Relaxed structures: BaMg2P2

One point defect at a time was put into BaMg2P2: Mg vacancy; Mg-on-P antisite; Ba vacancy. The perfect cell has 45 atoms. Its lattice was held, and the atoms relaxed.

BaMg2P2 (I4/mmm), relaxed in r2SCAN+SOC:
{"group": "I4/mmm", "cell": {"a": 4.236, "c": 13.438}, "sites": [["Ba", "2a", 0, 0, 0], ["Mg", "4d", 0, 0.5, 0.25], ["P", "4e", 0, 0, 0.3597]]}

A neutral Mg vacancy in BaMg2P2 (I4/mmm), 45-atom cell, relaxed in r2SCAN:
{"group": "I-4m2", "cell": {"a": 12.709, "c": 13.439}, "sites": [["Ba", "2d", 0, 0.5, 0.75], ["Ba", "8h", 0.1669, 0.3331, 0.25], ["Ba", "8i", 0, 0.1633, 0.7541], ["Mg", "2b", 0, 0, 0.5], ["Mg", "8g", 0.1553, 0.1553, 0], ["Mg", "8g", 0.1699, 0.1699, 0.5], ["Mg", "8i", 0, 0.3318, 0.0048], ["Mg", "8i", 0, 0.3345, 0.5024], ["P", "4f", 0, 0.5, 0.1107], ["P", "8i", 0, 0.1677, 0.3922], ["P", "8i", 0, 0.1712, 0.1198], ["P", "16j", 0.1639, 0.3305, 0.8911]]}

A neutral Mg vacancy in BaMg2P2 (I4/mmm), 45-atom cell, relaxed in PBEsol:
{"group": "I-4m2", "cell": {"a": 12.617, "c": 13.163}, "sites": [["Ba", "2d", 0, 0.5, 0.75], ["Ba", "8h", 0.1672, 0.3328, 0.25], ["Ba", "8i", 0, 0.1639, 0.7529], ["Mg", "2b", 0, 0, 0.5], ["Mg", "8g", 0.1542, 0.1542, 0], ["Mg", "8g", 0.1704, 0.1704, 0.5], ["Mg", "8i", 0, 0.3314, 0.0059], ["Mg", "8i", 0, 0.3349, 0.5025], ["P", "4f", 0, 0.5, 0.1153], ["P", "8i", 0, 0.1678, 0.388], ["P", "8i", 0, 0.1701, 0.1249], ["P", "16j", 0.1635, 0.3302, 0.8874]]}

A neutral Mg vacancy in BaMg2P2 (I4/mmm), 45-atom cell, relaxed in r2SCAN+SOC:
{"group": "I-4m2", "cell": {"a": 12.708, "c": 13.438}, "sites": [["Ba", "2d", 0, 0.5, 0.75], ["Ba", "8h", 0.1669, 0.3331, 0.25], ["Ba", "8i", 0, 0.1633, 0.7541], ["Mg", "2b", 0, 0, 0.5], ["Mg", "8g", 0.1555, 0.1555, 0], ["Mg", "8g", 0.1699, 0.8301, 0.5], ["Mg", "8i", 0, 0.3319, 0.0047], ["Mg", "8i", 0, 0.3345, 0.5023], ["P", "4f", 0, 0.5, 0.1106], ["P", "8i", 0, 0.1677, 0.3922], ["P", "8i", 0, 0.1714, 0.1197], ["P", "16j", 0.164, 0.3305, 0.891]]}

A neutral Mg-on-P antisite in BaMg2P2 (I4/mmm), 45-atom cell, relaxed in r2SCAN:
{"group": "I4mm", "cell": {"a": 12.709, "c": 13.439}, "sites": [["Ba", "2a", 0, 0, 0.6656], ["Ba", "8c", 0.1823, 0.1823, 0.1645], ["Ba", "8d", 0, 0.3343, 0.6683], ["Mg", "2a", 0, 0, 0.2511], ["Mg", "4b", 0, 0.5, 0.4182], ["Mg", "8d", 0, 0.1671, 0.927], ["Mg", "8d", 0, 0.1682, 0.4073], ["Mg", "16e", 0.1654, 0.3343, 0.4174], ["P", "2a", 0, 0, 0.0486], ["P", "8c", 0.1632, 0.1632, 0.8141], ["P", "8c", 0.164, 0.164, 0.5237], ["P", "8d", 0, 0.3355, 0.0295], ["P", "8d", 0, 0.3381, 0.3055]]}

A neutral Mg-on-P antisite in BaMg2P2 (I4/mmm), 45-atom cell, relaxed in PBEsol:
{"group": "I4mm", "cell": {"a": 12.617, "c": 13.163}, "sites": [["Ba", "2a", 0, 0, 0.6673], ["Ba", "8c", 0.1819, 0.1819, 0.1634], ["Ba", "8d", 0, 0.334, 0.6678], ["Mg", "2a", 0, 0, 0.2513], ["Mg", "4b", 0, 0.5, 0.4168], ["Mg", "8d", 0, 0.1673, 0.9265], ["Mg", "8d", 0, 0.1684, 0.4106], ["Mg", "16e", 0.1654, 0.3342, 0.4168], ["P", "2a", 0, 0, 0.0502], ["P", "8c", 0.1632, 0.1632, 0.8098], ["P", "8c", 0.1645, 0.1645, 0.5286], ["P", "8d", 0, 0.3358, 0.0328], ["P", "8d", 0, 0.336, 0.3012]]}

A neutral Mg-on-P antisite in BaMg2P2 (I4/mmm), 45-atom cell, relaxed in r2SCAN+SOC:
{"group": "I4mm", "cell": {"a": 12.708, "c": 13.438}, "sites": [["Ba", "2a", 0, 0, 0.6656], ["Ba", "8c", 0.1823, 0.1823, 0.1645], ["Ba", "8d", 0, 0.3345, 0.6684], ["Mg", "2a", 0, 0, 0.2511], ["Mg", "4b", 0, 0.5, 0.4182], ["Mg", "8d", 0, 0.1671, 0.927], ["Mg", "8d", 0, 0.1682, 0.4073], ["Mg", "16e", 0.1654, 0.3343, 0.4173], ["P", "2a", 0, 0, 0.0486], ["P", "8c", 0.1632, 0.1632, 0.814], ["P", "8c", 0.164, 0.164, 0.5236], ["P", "8d", 0, 0.3355, 0.0295], ["P", "8d", 0, 0.3382, 0.3055]]}

A neutral Ba vacancy in BaMg2P2 (I4/mmm), 45-atom cell, relaxed in r2SCAN:
{"group": "I4/mmm", "cell": {"a": 12.709, "c": 13.439}, "sites": [["Ba", "8h", 0.1655, 0.1655, 0.5], ["Ba", "8i", 0, 0.3187, 0], ["Mg", "4d", 0, 0.5, 0.25], ["Mg", "16k", 0.1662, 0.3338, 0.25], ["Mg", "16n", 0, 0.1653, 0.2444], ["P", "4e", 0, 0, 0.3561], ["P", "16m", 0.1702, 0.1702, 0.1388], ["P", "16n", 0, 0.3316, 0.3591]]}

A neutral Ba vacancy in BaMg2P2 (I4/mmm), 45-atom cell, relaxed in PBEsol:
{"group": "I4/mmm", "cell": {"a": 12.617, "c": 13.163}, "sites": [["Ba", "8h", 0.165, 0.165, 0.5], ["Ba", "8i", 0, 0.3222, 0], ["Mg", "4d", 0, 0.5, 0.25], ["Mg", "16k", 0.1664, 0.3336, 0.25], ["Mg", "16n", 0, 0.1655, 0.2431], ["P", "4e", 0, 0, 0.3588], ["P", "16m", 0.1705, 0.1705, 0.1335], ["P", "16n", 0, 0.3314, 0.363]]}

A neutral Ba vacancy in BaMg2P2 (I4/mmm), 45-atom cell, relaxed in r2SCAN+SOC:
{"group": "I4/mmm", "cell": {"a": 12.708, "c": 13.438}, "sites": [["Ba", "8h", 0.1654, 0.1654, 0.5], ["Ba", "8i", 0, 0.3186, 0], ["Mg", "4d", 0, 0.5, 0.25], ["Mg", "16k", 0.1662, 0.3338, 0.25], ["Mg", "16n", 0, 0.1653, 0.2444], ["P", "4e", 0, 0, 0.3561], ["P", "16m", 0.1702, 0.1702, 0.1387], ["P", "16n", 0, 0.3316, 0.359]]}
